Crystal record: CuNbO3 (P21/c)

The starting structure is Crystallography Open Database 4003574.

Method
Structure relaxed by r2SCAN in the program VASP. Also run on that structure: G0W0@r2SCAN (VASP). Relaxed separately: PBEsol (VASP).

Computing times, on virtual CPUs of a shared Intel Xeon server
Method | k-points | One run
r2SCAN (VASP) | 4×4×3 | 5.9 min on 6 CPUs
PBEsol (VASP) | 4×4×3 | 4 min on 2 CPUs
mBJ (VASP) | 4×4×3 | 41 min on 2 CPUs
HSE12s (VASP) | 2×2×2 | 6.7 min on 16 CPUs
HSE06 (VASP) | 2×2×2 | 5.6 min on 16 CPUs
G0W0@r2SCAN (VASP) | 2×2×2 | 25 min on 16 CPUs
evGW@r2SCAN (VASP) | 2×2×1 | 11 min on 16 CPUs
One run is the wall time to compute the 20-atom cell from scratch, at fixed geometry with those k-points, plus any analysis of its bands, orbitals and charges, which differs between methods.

The G0W0@r2SCAN gap is rough, as its basis and k-mesh aren't fully converged. Optical values are for the mean permittivity over polarisations, from direct transitions, broadened by 0.1 eV or more, and lack excitons, local fields and phonons. They have a k-mesh of their own (6×6×4), which can leave them a few per cent off. For G0W0@r2SCAN they come from the transitions of r2SCAN, all moved by the difference between the direct gaps, which can jump by a few tenths of an eV where that gap changes its k-point or its bands. The onset of absorption is not the band gap. In tests on known crystals, it was typically 23% too low in PBEsol and 8% too low in r2SCAN.

Properties
Band gap (eV): r2SCAN gives 0.81, G0W0@r2SCAN gives 1.21, PBEsol gives 0.73
Formation energy (eV/atom): r2SCAN gives −2.158, PBEsol gives −1.997
Volume per atom (Å³): r2SCAN gives 11.07, PBEsol gives 10.89
Onset of strong absorption (10 per μm), in eV: r2SCAN gives 1.58, G0W0@r2SCAN gives 1.82, PBEsol gives 1.53
Reflectance at 589 nm (%): r2SCAN gives 33.4, G0W0@r2SCAN gives 34.3, PBEsol gives 36.3
Refractive index at 589 nm: r2SCAN gives 3.04, G0W0@r2SCAN gives 3.59, PBEsol gives 3.27

In r2SCAN the gap is indirect; the valence edge is mainly Cu d; the conduction edge is mainly Nb d. evGW@r2SCAN tends to overestimate gaps. The self-consistent evGW@r2SCAN in the program VASP gives a band gap of 1.58 eV. The hybrid HSE12s in the program VASP disagrees on the band gap, giving 2.02 eV. The hybrid HSE06 in the program VASP disagrees on the band gap, giving 1.83 eV.

Stability
At 0 K, PBEsol finds no imaginary vibration at the zone centre.

Structure
The crystal is monoclinic, P21/c (No. 14), with a = 5.641 Å, b = 5.126 Å, c = 7.689 Å, β = 95.3°. Its sites are O 4e (0.447, 0.436, 0.192), 4e (0.747, 0.123, 0.006), 4e (0.063, 0.055, 0.308); Cu 4e (0.261, 0.233, 0.497); Nb 4e (0.242, 0.732, 0.219).